Crystal record: MgZnBr3Cl (P-1)

This crystal was derived from MgZnCl4 (C2/m; itself made from MgCl2 by substitution) by replacing 75% of the Cl by Br in an ordered pattern.

Structure relaxed by PBE+D3(BJ) in the program VASP. Also run on that structure: the hybrid PBE0 (VASP). Relaxed separately: the machine-learned potential PET-OMat-S+D3(BJ).

Computing times, on virtual CPUs of a shared server
Method | k-points | One run
PBE+D3(BJ) (VASP) | 4×4×4 | 4.6 min on 2 CPUs
PBE0 (VASP) | 2×2×2 | 4.7 min on 4 CPUs
PET-OMat-S+D3(BJ) | n/a | under 1 s on 1 CPU
One run is the wall time to compute the 12-atom cell from scratch, at fixed geometry with those k-points, plus any analysis of its bands, orbitals and charges, which differs between methods.

Band gap (eV): PBE+D3(BJ) gives 3.43, PBE0 gives 5.51
Volume per atom (Å³): PBE+D3(BJ) gives 24.90, PET-OMat-S+D3(BJ) gives 25.00
Bulk modulus (GPa): PET-OMat-S+D3(BJ) gives 23
Harmonic-mean electron mass (m_e): PBE+D3(BJ) gives 0.380

In PBE+D3(BJ) the gap is indirect; the valence edge is mainly Br p.

At 0 K, PET-OMat-S+D3(BJ) finds no imaginary vibration in a supercell of 24 atoms. Its PBE+D3(BJ) energy of mixing from MgZnCl4 and MgZnBr4 in the C2/m structure is +10 meV/atom.

The crystal is triclinic (P-1). Its primitive cell in extended XYZ format, in Å:
12
Lattice="-6.2867 1.8361 -0.0086 1.1144 3.7412 -6.3386 1.0727 -3.74 -6.3451" pbc="T T T"
Mg 0 0 0
Mg 1.094 0.001 -6.342
Br -0.612 -1.852 -5.511
Br -0.582 1.867 -5.509
Br -4.072 1.822 -3.955
Br -0.027 0.016 -8.738
Br -3.487 3.689 -7.181
Br -3.518 -0.03 -7.183
Cl -3.155 1.828 -10.365
Cl -0.945 0.009 -2.328
Zn 0.536 -1.87 -3.173
Zn 0.557 1.871 -3.169